Relaxed structures: Hf4C3

Films of Hf4C3 with (11-20) faces were cut to different thicknesses. Each has the bulk's composition, and bare surfaces. The in-plane lattice was held at the bulk's, and all atoms relaxed.

The (11-20) surface of Hf4C3 (R-3m), 4.9 Å film, relaxed in r2SCAN:
21
Lattice="10.7886 0.0035 0 -1.0049 5.6086 0 0 0 16.2667" pbc="T T F"
C 7.895 0.228 6.556
Hf 1.127 1.253 6.596
Hf 6.536 1.834 6.629
C -0.502 2.804 6.573
Hf 3.247 3.778 6.629
Hf 8.656 4.36 6.596
C 1.889 5.384 6.556
C 0 0 8.133
Hf 3.859 0.857 8.133
Hf 9.209 1.596 8.133
C 2.253 2.465 8.133
C 7.531 3.147 8.133
Hf 0.575 4.016 8.133
Hf 5.924 4.755 8.133
Hf 6.536 1.834 9.637
Hf 3.247 3.778 9.637
C 7.895 0.228 9.711
Hf 1.127 1.253 9.671
C -0.502 2.804 9.693
Hf 8.656 4.36 9.671
C 1.889 5.384 9.711

The (11-20) surface of Hf4C3 (R-3m), 4.9 Å film, relaxed in PBEsol:
21
Lattice="10.6949 0.0002 0 -0.9979 5.5693 0 0 0 16.2667" pbc="T T F"
C 7.833 0.242 6.57
Hf 1.121 1.236 6.601
Hf 6.466 1.837 6.638
C -0.499 2.785 6.577
Hf 3.231 3.732 6.638
Hf 8.576 4.333 6.601
C 1.864 5.327 6.57
C 0 0 8.133
Hf 3.838 0.842 8.133
Hf 9.121 1.582 8.133
C 2.237 2.435 8.133
C 7.46 3.134 8.133
Hf 0.576 3.988 8.133
Hf 5.859 4.728 8.133
Hf 6.466 1.837 9.629
Hf 3.231 3.732 9.629
C 7.833 0.242 9.697
Hf 1.121 1.236 9.665
C -0.499 2.785 9.689
Hf 8.576 4.333 9.665
C 1.864 5.327 9.697

The (11-20) surface of Hf4C3 (R-3m), 6.5 Å film, relaxed in r2SCAN:
28
Lattice="10.7886 0.0035 0 -1.0049 5.6086 0 0 0 17.9001" pbc="T T F"
Hf 6.475 1.802 6.557
C -0.502 2.804 6.628
Hf 3.308 3.81 6.557
C 7.906 0.274 6.652
Hf 1.165 1.281 6.658
Hf 8.618 4.332 6.658
C 1.877 5.338 6.652
C 0 0 8.007
Hf 9.163 1.566 8.043
C 2.33 2.481 8.018
C 7.454 3.131 8.018
Hf 0.621 4.046 8.043
Hf 3.907 0.846 8.15
Hf 5.877 4.766 8.15
Hf 6.379 1.961 9.75
Hf 3.404 3.651 9.75
C 7.957 0.327 9.882
Hf 1.123 1.242 9.857
C -0.502 2.804 9.893
Hf 8.66 4.371 9.857
C 1.827 5.285 9.882
Hf 9.121 1.527 11.242
C 2.38 2.534 11.248
C 7.404 3.078 11.248
Hf 0.663 4.085 11.242
C 0 0 11.272
Hf 3.811 1.006 11.343
Hf 5.973 4.606 11.343

The (11-20) surface of Hf4C3 (R-3m), 6.5 Å film, relaxed in PBEsol:
28
Lattice="10.6949 0.0002 0 -0.9979 5.5693 0 0 0 17.9001" pbc="T T F"
Hf 6.42 1.813 6.569
C -0.499 2.785 6.632
Hf 3.277 3.757 6.569
C 7.827 0.271 6.651
Hf 1.153 1.267 6.669
Hf 8.544 4.303 6.669
C 1.87 5.298 6.651
C 0 0 8.028
C 2.31 2.453 8.049
C 7.387 3.116 8.049
Hf 9.079 1.557 8.069
Hf 0.618 4.013 8.069
Hf 3.87 0.83 8.159
Hf 5.827 4.74 8.159
Hf 6.326 1.955 9.741
Hf 3.371 3.614 9.741
Hf 1.117 1.228 9.831
Hf 8.58 4.341 9.831
C 7.886 0.331 9.851
C -0.499 2.785 9.872
C 1.811 5.238 9.851
Hf 9.043 1.518 11.231
C 2.369 2.514 11.249
C 7.328 3.056 11.249
Hf 0.654 4.051 11.231
C 0 0 11.268
Hf 3.776 0.972 11.331
Hf 5.921 4.597 11.331

The (11-20) surface of Hf4C3 (R-3m), 8.2 Å film, relaxed in r2SCAN:
35
Lattice="10.7886 0.0035 0 -1.0049 5.6086 0 0 0 19.5334" pbc="T T F"
C 7.889 0.274 6.575
Hf 1.141 1.248 6.628
Hf 6.52 1.861 6.576
C -0.502 2.804 6.556
Hf 3.264 3.751 6.576
Hf 8.642 4.364 6.628
C 1.895 5.338 6.575
C 0 0 8.038
Hf 3.892 0.78 8.14
Hf 9.192 1.607 8.118
C 2.312 2.435 8.065
C 7.472 3.177 8.065
Hf 0.592 4.005 8.118
Hf 5.891 4.832 8.14
C 7.958 0.382 9.767
Hf 1.131 1.195 9.767
Hf 6.47 2.011 9.767
C -0.502 2.804 9.767
Hf 3.313 3.602 9.767
Hf 8.653 4.417 9.767
C 1.825 5.23 9.767
Hf 3.892 0.78 11.394
Hf 9.192 1.607 11.416
Hf 0.592 4.005 11.416
Hf 5.891 4.832 11.394
C 0 0 11.495
C 2.312 2.435 11.468
C 7.472 3.177 11.468
Hf 1.141 1.248 12.905
Hf 8.642 4.364 12.905
C 7.889 0.274 12.959
Hf 6.52 1.861 12.958
C -0.502 2.804 12.977
Hf 3.264 3.751 12.958
C 1.895 5.338 12.959

The (11-20) surface of Hf4C3 (R-3m), 8.2 Å film, relaxed in PBEsol:
35
Lattice="10.6949 0.0002 0 -0.9979 5.5693 0 0 0 19.5334" pbc="T T F"
C 7.825 0.281 6.597
Hf 1.135 1.235 6.641
Hf 6.454 1.861 6.602
C -0.499 2.785 6.569
Hf 3.243 3.709 6.602
Hf 8.562 4.335 6.641
C 1.872 5.289 6.597
C 0 0 8.054
Hf 9.108 1.597 8.132
C 2.295 2.406 8.087
C 7.402 3.163 8.087
Hf 0.589 3.973 8.132
Hf 3.861 0.762 8.156
Hf 5.836 4.807 8.156
C 7.887 0.387 9.767
Hf 1.122 1.182 9.767
Hf 6.405 2.013 9.767
C -0.499 2.785 9.767
Hf 3.292 3.557 9.767
Hf 8.575 4.388 9.767
C 1.81 5.182 9.767
Hf 3.861 0.762 11.377
Hf 9.108 1.597 11.401
C 2.295 2.406 11.447
C 7.402 3.163 11.447
Hf 0.589 3.973 11.401
Hf 5.836 4.807 11.377
C 0 0 11.479
C 7.825 0.281 12.937
Hf 1.135 1.235 12.893
Hf 6.454 1.861 12.932
Hf 3.243 3.709 12.932
Hf 8.562 4.335 12.893
C 1.872 5.289 12.937
C -0.499 2.785 12.964
